Relaxed structures: Sn2S3Se

Sheets with different numbers of (001) layers were taken from layered Sn2S3Se, stacked as in the bulk. Indices refer to the conventional cell of the ordered crystal (Pm). On the hexagonal axes of the simpler crystal in which S and Se aren't told apart, (001) is of the type {0001}. Each sheet stands free in vacuum, and its atoms and in-plane lattice relaxed.

A sheet of Sn2S3Se (Pm), 2 layers, relaxed in PBE+D3(BJ) (VASP):
12
Lattice="3.708 0 0 0 6.4126 0 0 0 22.0283" pbc="T T F"
Se 0 1.117 6.478
S 1.854 4.316 6.651
Sn 1.854 2.193 8.117
Sn 0 5.38 8.113
S 1.854 0.048 9.582
S 0 3.251 9.59
S 1.854 2.183 12.432
S 0 5.393 12.44
Sn 0 1.126 13.904
Sn 1.854 4.312 13.908
S 0 3.248 15.372
Se 1.854 0.049 15.544
